Computed properties of PbLiOF (P4/nmm)

PbLiOF was modelled from BaCuOF (P4/nmm; itself made from BaCuSF by substitution) by replacing Ba by Pb, then replacing Cu by Li.

Method
VASP relaxed the cell in PBE, with PBE PAW potentials (Li_sv, O, F, Pb_d), a 520 eV cutoff, Gaussian smearing of 0.1 eV. A copy was also relaxed with the machine-learned potential SevenNet-l3i5.

Computing times, on virtual CPUs of a shared server
Method | k-points | One run
PBE (VASP) | 7×7×3 | 2.6 min on 1 CPU
SevenNet-l3i5 | n/a | 1 s on 1 CPU
One run is the wall time to compute the 8-atom cell from scratch, at fixed geometry with those k-points, plus any analysis of its bands, orbitals and charges, which differs between methods.

A machine-learned potential finds that this structure, once disturbed, distorts and gains at least 103 meV per atom. Spin-orbit coupling is left out of the properties listed below, though the crystal holds Pb. In PBE, the conduction edge lies off the points of symmetry and was only roughly located, which at times puts the electron mass 10% or more off.

Properties
Property | PBE | SevenNet-l3i5
Band gap (eV) | 2.34 | n/a
Formation energy (eV/atom) | −1.681 | −1.692
Volume per atom (Å³) | 13.40 | 13.28
Harmonic-mean electron mass (m_e) | 0.943 | n/a
Harmonic-mean hole mass (m_e) | 1.21 | n/a

In PBE the gap is indirect; the valence edge is mainly O p; the conduction edge is mainly Pb p and O p.

Stability
At 0 K, SevenNet-l3i5 finds it unstable, with imaginary vibration at the zone centre (down to 95i cm⁻¹).

Structure
The crystal is tetragonal (P4/nmm). Its primitive cell in JSON:
{"lattice_angstrom": [[3.6389, 0.0, 0.0], [0.0, 3.6389, 0.0], [0.0, 0.0, 8.0943]], "species": ["O", "O", "F", "F", "Li", "Li", "Pb", "Pb"], "fractional": [[0.0, 0.5, 0.3805], [0.5, 0.0, 0.6195], [0.5, 0.5, 0.0], [0.0, 0.0, 0.0], [0.5, 0.5, 0.5], [0.0, 0.0, 0.5], [0.0, 0.5, 0.791], [0.5, 0.0, 0.209]]}

Li has 4 O at 2.06 Å; Pb has 4 F at 2.48 Å.